Tetragonal ScMnSi from first principles

The starting structure is a calculated one from the Open Quantum Materials Database.

PBEsol: plane-wave DFT (our DFT code), gave the structure
HSE06: hybrid DFT (our DFT code), at the PBEsol geometry
MACE-MPA-0: machine-learned potential, relaxed for itself
r2SCAN: meta-GGA DFT (VASP), at the PBEsol geometry

Computing times, on virtual CPUs of a shared AMD EPYC server
Method | k-points | One run
PBEsol (our DFT code) | 9×9×5 | 46 s on 1 CPU
r2SCAN (VASP) | 9×9×5 | not given
mBEEF (VASP) | 9×9×5 | not given
HSE06 (our DFT code) | 9×9×5 | 69 s on 8 CPUs
MACE-MPA-0 | n/a | under 1 s on 1 CPU
PBEsol+DMFT (w2dynamics) | 10×10×6 | not given
One run is the wall time to compute the 6-atom cell from scratch, at fixed geometry with those k-points, plus any analysis of its bands, orbitals and charges, which differs between methods. DMFT's k-points and times are for primitive cells, which can have fewer atoms, and one run covers its bands and all the iterations of its loop.

The formation energy's elemental references include antiferromagnetic fcc Mn. HSE06 tends to make a metal's bands too wide and its moments too large, so a GGA is often nearer to measurement. The density of states is a broadened average over interpolated bands, and can be 20% or more from the value at the Fermi level itself. The spins were started parallel, and another order may lie lower.

The crystal is tetragonal (P4/nmm). Its primitive cell in fractional coordinates:
a, b, c = 3.745, 3.745, 6.629 Å; α, β, γ = 90°, 90°, 90°
Si 0.5 0 0.775
Si 0 0.5 0.225
Sc 0.5 0 0.3345
Sc 0 0.5 0.6655
Mn 0 0 0
Mn 0.5 0.5 0

Property | Method and value
Formation energy (eV/atom) | PBEsol gives −0.663, MACE-MPA-0 gives −0.646
Spin moment per atom (μB) | PBEsol gives 0.67, HSE06 gives 1.02, r2SCAN gives 0.78
Volume per atom (Å³) | PBEsol gives 15.50, MACE-MPA-0 gives 16.14
Bulk modulus (GPa) | PBEsol gives 120, MACE-MPA-0 gives 100
Density of states at E_F (states/eV per atom) | PBEsol gives 0.79, HSE06 gives 0.46, r2SCAN gives 0.44
Shear modulus (GPa) | PBEsol gives 63, MACE-MPA-0 gives 59
Highest phonon at Γ (cm⁻¹) | PBEsol gives 382, MACE-MPA-0 gives 351

It has no band gap in PBEsol, and the states at the Fermi level are mainly Sc d and Mn d. It has none in HSE06 either. Dynamical mean-field theory (PBEsol+DMFT in w2dynamics; U = 6 eV and J = 0.76 eV on Mn d) describes the paramagnet at 600 K. Such results depend on U and J. The paramagnet is a bad metal, in which d electrons of Mn scatter too strongly to form quasiparticles, so it has no mass enhancement. It has unscreened d moments of up to 1.9 μB.

At 0 K, PBEsol finds no imaginary vibration at the zone centre.